Relaxed structures: MgAuP

In MgAuP, every P atom was replaced by As or Sb. Each began in the structure of MgAuP, and the atoms and the lattice relaxed within its symmetry.

MgAuP (P63/mmc), unstable to distortion according to a learned potential, relaxed in LDA (SIESTA):
{"group": "P6_3/mmc", "cell": {"a": 4.158, "c": 7.085}, "sites": [["Au", "2c", "1/3", "2/3", 0.25], ["Mg", "2a", 0, 0, 0], ["P", "2d", "1/3", "2/3", 0.75]]}

MgAuAs (P63/mmc), unstable to distortion according to a learned potential, relaxed in PBEsol (VASP):
{"group": "P6_3/mmc", "cell": {"a": 4.335, "c": 7.169}, "sites": [["As", "2d", "1/3", "2/3", 0.75], ["Au", "2c", "1/3", "2/3", 0.25], ["Mg", "2a", 0, 0, 0]]}

MgAuAs (P63/mmc), unstable to distortion according to a learned potential, relaxed in LDA (SIESTA):
{"group": "P6_3/mmc", "cell": {"a": 4.351, "c": 6.982}, "sites": [["As", "2d", "1/3", "2/3", 0.75], ["Au", "2c", "1/3", "2/3", 0.25], ["Mg", "2a", 0, 0, 0]]}

MgAuSb (P63/mmc), unstable to distortion according to a learned potential, relaxed in PBEsol (VASP):
{"group": "P6_3/mmc", "cell": {"a": 4.588, "c": 7.392}, "sites": [["Au", "2c", "1/3", "2/3", 0.25], ["Mg", "2a", 0, 0, 0], ["Sb", "2d", "1/3", "2/3", 0.75]]}

MgAuAs (P63/mmc), held on the lattice of MgAuP, relaxed in r2SCAN (VASP):
{"group": "P6_3/mmc", "cell": {"a": 4.167, "c": 7.252}, "sites": [["As", "2d", "1/3", "2/3", 0.75], ["Au", "2c", "1/3", "2/3", 0.25], ["Mg", "2a", 0, 0, 0]]}

MgAuAs (P63/mmc), held on the lattice of MgAuP, relaxed in PBEsol (VASP):
{"group": "P6_3/mmc", "cell": {"a": 4.152, "c": 7.217}, "sites": [["As", "2d", "1/3", "2/3", 0.75], ["Au", "2c", "1/3", "2/3", 0.25], ["Mg", "2a", 0, 0, 0]]}

MgAuAs (P63/mmc), held on the lattice of MgAuP, relaxed in LDA (SIESTA):
{"group": "P6_3/mmc", "cell": {"a": 4.158, "c": 7.085}, "sites": [["As", "2d", "1/3", "2/3", 0.75], ["Au", "2c", "1/3", "2/3", 0.25], ["Mg", "2a", 0, 0, 0]]}
